Relaxed structures: Ni3Ga7

One point defect at a time was put into Ni3Ga7: Ni vacancy; Ga vacancy (7-fold site); Ni interstitial. The perfect cell has 40 atoms. Its lattice was held, and the atoms relaxed.

Ni3Ga7 (Im-3m), relaxed in r2SCAN:
{"group": "Im-3m", "cell": {"a": 8.364}, "sites": [["Ga", "12d", 0, 0.25, 0.5], ["Ga", "16f", 0.161, 0.161, 0.161], ["Ni", "12e", 0, 0, 0.3501]]}

Ni3Ga7 (Im-3m), relaxed in PBEsol:
{"group": "Im-3m", "cell": {"a": 8.339}, "sites": [["Ga", "12d", 0, 0.25, 0.5], ["Ga", "16f", 0.1613, 0.1613, 0.1613], ["Ni", "12e", 0, 0, 0.3498]]}

Ni3Ga7 (Im-3m), relaxed in r2SCAN+rVV10:
{"group": "Im-3m", "cell": {"a": 8.333}, "sites": [["Ga", "12d", 0, 0.25, 0.5], ["Ga", "16f", 0.1611, 0.1611, 0.1611], ["Ni", "12e", 0, 0, 0.35]]}

A neutral Ni vacancy in Ni3Ga7 (Im-3m), 40-atom cell, relaxed in r2SCAN:
{"group": "P4mm", "cell": {"a": 8.364, "c": 8.364}, "sites": [["Ga", "2c", 0, 0.5, 0.2502], ["Ga", "2c", 0, 0.5, 0.751], ["Ga", "4d", 0.1597, 0.1597, 0.1582], ["Ga", "4d", 0.1614, 0.1614, 0.8347], ["Ga", "4d", 0.3362, 0.3362, 0.3415], ["Ga", "4d", 0.3404, 0.3404, 0.6632], ["Ga", "4e", 0, 0.246, 0.4997], ["Ga", "4f", 0.2509, 0.5, 0.0019], ["Ni", "1a", 0, 0, 0.6403], ["Ni", "1b", 0.5, 0.5, 0.1562], ["Ni", "1b", 0.5, 0.5, 0.8528], ["Ni", "4e", 0, 0.3491, 0.9999], ["Ni", "4f", 0.1486, 0.5, 0.5004]]}

A neutral Ni vacancy in Ni3Ga7 (Im-3m), 40-atom cell, relaxed in PBEsol:
{"group": "P4mm", "cell": {"a": 8.339, "c": 8.339}, "sites": [["Ga", "2c", 0, 0.5, 0.2501], ["Ga", "2c", 0, 0.5, 0.7508], ["Ga", "4d", 0.1597, 0.1597, 0.1601], ["Ga", "4d", 0.1616, 0.1616, 0.8354], ["Ga", "4d", 0.3365, 0.3365, 0.3408], ["Ga", "4d", 0.3399, 0.3399, 0.6629], ["Ga", "4e", 0, 0.2454, 0.4985], ["Ga", "4f", 0.2507, 0.5, 0.0014], ["Ni", "1a", 0, 0, 0.6423], ["Ni", "1b", 0.5, 0.5, 0.1554], ["Ni", "1b", 0.5, 0.5, 0.8521], ["Ni", "4e", 0, 0.3488, 0.0001], ["Ni", "4f", 0.1489, 0.5, 0.5003]]}

A neutral Ni vacancy in Ni3Ga7 (Im-3m), 40-atom cell, relaxed in r2SCAN+rVV10:
{"group": "P4mm", "cell": {"a": 8.333, "c": 8.333}, "sites": [["Ga", "2c", 0, 0.5, 0.2501], ["Ga", "2c", 0, 0.5, 0.751], ["Ga", "4d", 0.1595, 0.1595, 0.159], ["Ga", "4d", 0.1614, 0.1614, 0.8347], ["Ga", "4d", 0.3362, 0.3362, 0.3416], ["Ga", "4d", 0.3402, 0.3402, 0.6634], ["Ga", "4e", 0, 0.2455, 0.4981], ["Ga", "4f", 0.2509, 0.5, 0.002], ["Ni", "1a", 0, 0, 0.6405], ["Ni", "1b", 0.5, 0.5, 0.1565], ["Ni", "1b", 0.5, 0.5, 0.8529], ["Ni", "4e", 0, 0.3489, 0.0001], ["Ni", "4f", 0.1486, 0.5, 0.5005]]}

A neutral Ga vacancy (7-fold site) in Ni3Ga7 (Im-3m), 40-atom cell, relaxed in r2SCAN:
{"group": "R3m", "cell": {"a": 11.829, "c": 14.488}, "sites": [["Ga", "3a", 0, 0, 0.3451], ["Ga", "3a", 0, 0, 0.66], ["Ga", "3a", 0, 0, 0.8413], ["Ga", "9b", 0.0945, 0.189, 0.0636], ["Ga", "9b", 0.1068, 0.2136, 0.5511], ["Ga", "9b", 0.2159, 0.1079, 0.9473], ["Ga", "9b", 0.2217, 0.4435, 0.1116], ["Ga", "18c", 0.0004, 0.2466, 0.2477], ["Ga", "18c", 0.0867, 0.4163, 0.4161], ["Ni", "9b", 0.102, 0.551, 0.5518], ["Ni", "9b", 0.1039, 0.552, 0.047], ["Ni", "9b", 0.2107, 0.4214, 0.782], ["Ni", "9b", 0.2172, 0.4343, 0.2822]]}

A neutral Ga vacancy (7-fold site) in Ni3Ga7 (Im-3m), 40-atom cell, relaxed in PBEsol:
{"group": "R3m", "cell": {"a": 11.793, "c": 14.443}, "sites": [["Ga", "3a", 0, 0, 0.3403], ["Ga", "3a", 0, 0, 0.6611], ["Ga", "3a", 0, 0, 0.8418], ["Ga", "9b", 0.0942, 0.1884, 0.0636], ["Ga", "9b", 0.1062, 0.2125, 0.5508], ["Ga", "9b", 0.2177, 0.1089, 0.9471], ["Ga", "9b", 0.2216, 0.4432, 0.1105], ["Ga", "18c", 0.0855, 0.4187, 0.915], ["Ga", "18c", 0.0868, 0.4167, 0.4163], ["Ni", "9b", 0.1025, 0.5512, 0.5523], ["Ni", "9b", 0.1036, 0.5518, 0.0471], ["Ni", "9b", 0.211, 0.422, 0.7825], ["Ni", "9b", 0.2172, 0.4345, 0.282]]}

A neutral Ga vacancy (7-fold site) in Ni3Ga7 (Im-3m), 40-atom cell, relaxed in r2SCAN+rVV10:
{"group": "R3m", "cell": {"a": 11.785, "c": 14.433}, "sites": [["Ga", "3a", 0, 0, 0.3432], ["Ga", "3a", 0, 0, 0.6602], ["Ga", "3a", 0, 0, 0.8415], ["Ga", "9b", 0.0944, 0.1888, 0.0636], ["Ga", "9b", 0.1068, 0.2135, 0.5511], ["Ga", "9b", 0.2163, 0.1081, 0.9473], ["Ga", "9b", 0.2217, 0.4435, 0.1113], ["Ga", "18c", 0.0006, 0.2468, 0.2477], ["Ga", "18c", 0.0869, 0.4164, 0.4162], ["Ni", "9b", 0.102, 0.551, 0.5522], ["Ni", "9b", 0.104, 0.552, 0.047], ["Ni", "9b", 0.2107, 0.4215, 0.7821], ["Ni", "9b", 0.2173, 0.4346, 0.2821]]}

A neutral Ni interstitial in Ni3Ga7 (Im-3m), 40-atom cell, relaxed in r2SCAN:
{"group": "Pm-3m", "cell": {"a": 8.364}, "sites": [["Ga", "8g", 0.159, 0.159, 0.159], ["Ga", "8g", 0.3313, 0.3313, 0.3313], ["Ga", "12h", 0, 0.2503, 0.5], ["Ni", "1b", 0.5, 0.5, 0.5], ["Ni", "6e", 0, 0, 0.3505], ["Ni", "6f", 0.1517, 0.5, 0.5]]}

A neutral Ni interstitial in Ni3Ga7 (Im-3m), 40-atom cell, relaxed in PBEsol:
{"group": "Pm-3m", "cell": {"a": 8.339}, "sites": [["Ga", "8g", 0.159, 0.159, 0.159], ["Ga", "8g", 0.3309, 0.3309, 0.3309], ["Ga", "12h", 0, 0.2504, 0.5], ["Ni", "1b", 0.5, 0.5, 0.5], ["Ni", "6e", 0, 0, 0.3503], ["Ni", "6f", 0.1524, 0.5, 0.5]]}

A neutral Ni interstitial in Ni3Ga7 (Im-3m), 40-atom cell, relaxed in r2SCAN+rVV10:
{"group": "Pm-3m", "cell": {"a": 8.333}, "sites": [["Ga", "8g", 0.1589, 0.1589, 0.1589], ["Ga", "8g", 0.3311, 0.3311, 0.3311], ["Ga", "12h", 0, 0.2504, 0.5], ["Ni", "1b", 0.5, 0.5, 0.5], ["Ni", "6e", 0, 0, 0.3504], ["Ni", "6f", 0.1521, 0.5, 0.5]]}
